Tetragonal Ta3W2Ni from first principles

Ta3W2Ni was built from Ta3W2Ru (P4/mmm) by replacing Ru by Ni.

Method
The geometry is from r2SCAN (500 eV cutoff) under symmetry constraints. Values from the hybrid HSE06 and PBEsol follow a separate relaxation.

Computing times, on virtual CPUs of a shared Intel Xeon server
Method | k-points | One run
r2SCAN | 12×12×4 | 86 s on 1 CPU
PBEsol | 12×12×4 | 55 s on 1 CPU
r2SCAN+rVV10 | 12×12×4 | 57 s on 1 CPU
HSE06 | 10×10×3 | 74 s on 4 CPUs
One run is the wall time to compute the 6-atom cell from scratch, at fixed geometry with those k-points, plus any analysis of its bands, orbitals and charges, which differs between methods.

The properties listed below are for a state with no moment on Ni. HSE06 tends to make a metal's bands too wide and its moments too large, so a GGA is often nearer to measurement. The density of states is a broadened average over interpolated bands, and can be 20% or more from the value at the Fermi level itself.

Properties
Property | Method and value
Formation energy (eV/atom) | r2SCAN gives −0.074, HSE06 gives −0.062, PBEsol gives −0.080
Volume per atom (Å³) | r2SCAN gives 16.04, HSE06 gives 16.04, PBEsol gives 15.78
Bulk modulus (GPa) | HSE06 gives 241, PBEsol gives 245
Density of states at E_F (states/eV per atom) | r2SCAN gives 0.97, HSE06 gives 0.68, PBEsol gives 1.05
Shear modulus (GPa) | HSE06 gives 64, PBEsol gives 72
Debye temperature from elasticity (K) | HSE06 gives 260, PBEsol gives 276

It has no band gap in r2SCAN, and the states at the Fermi level are mainly Ta d and W d. It has none in HSE06 either.

Stability
At 0 K, r2SCAN finds no imaginary vibration at the zone centre, though the machine-learned potential SevenNet-l3i5 finds it unstable, with imaginary vibration in a supercell of 24 atoms (down to 69i cm⁻¹).

Structure
data_Ta3W2Ni
_symmetry_space_group_name_H-M 'P4/mmm'
_symmetry_Int_Tables_number 123
_cell_length_a 3.218
_cell_length_b 3.218
_cell_length_c 9.293
_cell_angle_alpha 90
_cell_angle_beta 90
_cell_angle_gamma 90
loop_
_atom_site_label
_atom_site_fract_x
_atom_site_fract_y
_atom_site_fract_z
Ni1 0.5 0.5 0.5
Ta1 0 0 0
Ta2 0 0 0.3414
W1 0.5 0.5 0.1755